Computed properties of NbMo2Pt2Ga6 (Cm)

NbMo2Pt2Ga6 was derived from NbMo2Pt2Al6 (Cm; itself made from Mo3Al8 by substitution) by replacing Al by Ga.

Method
Structure relaxed by r2SCAN in our DFT code. Relaxed separately: the hybrid HSE06 (our DFT code) and the machine-learned potential PET-OMat-S.

Computing times, on virtual CPUs of a shared AMD EPYC server
Method | k-points | One run
r2SCAN (our DFT code) | 9×9×3 | 3.5 min on 1 CPU
r2SCAN (GPAW) | 9×9×3 | not given
r2SCAN+SOC (our DFT code) | 9×9×3 | 4.3 min on 2 CPUs
HSE06 (our DFT code) | 9×9×3 | 1.9 min on 8 CPUs
PET-OMat-S | n/a | under 1 s on 1 CPU
One run is the wall time to compute the 11-atom cell from scratch, at fixed geometry with those k-points, plus any analysis of its bands, orbitals and charges, which differs between methods.

The cell's proportions changed by 51% as it relaxed. A machine-learned potential finds that this structure, once disturbed, distorts and gains at least 5 meV per atom. HSE06 tends to make a metal's bands too wide and its moments too large, so a GGA is often nearer to measurement. The density of states is a broadened average over interpolated bands, and can be 20% or more from the value at the Fermi level itself.

Structure
The crystal is monoclinic (Cm). Its primitive cell in extended XYZ format, in Å:
11
Lattice="4.9006 -1.4968 -0.2452 4.9006 1.4968 -0.2452 -2.488 0 11.7219" pbc="T T T"
Ga 7.498 0 0.628
Ga 0.528 0 10.508
Ga 3.358 0 9.101
Ga 1.312 0 2.735
Ga 5.004 0 4.767
Ga 1.659 0 6.514
Nb 0.34 0 0.006
Mo 7.66 0 4.226
Mo -1.007 0 6.983
Pt 4.119 0 2.37
Pt 6.095 0 8.318

Stability
At 0 K, PET-OMat-S finds it unstable, with imaginary vibration in a supercell of 44 atoms (down to 49i cm⁻¹).

Properties
Property | Method and value
Formation energy (eV/atom) | r2SCAN gives −0.233, HSE06 gives −0.287, PET-OMat-S gives −0.194
Volume per atom (Å³) | r2SCAN gives 15.47, HSE06 gives 15.47, PET-OMat-S gives 15.92
Bulk modulus (GPa) | PET-OMat-S gives 133
Density of states within 0.4 eV of E_F (states/eV per atom) | r2SCAN gives 0.46, HSE06 gives 0.33

It has no band gap in r2SCAN. It has none in HSE06 either.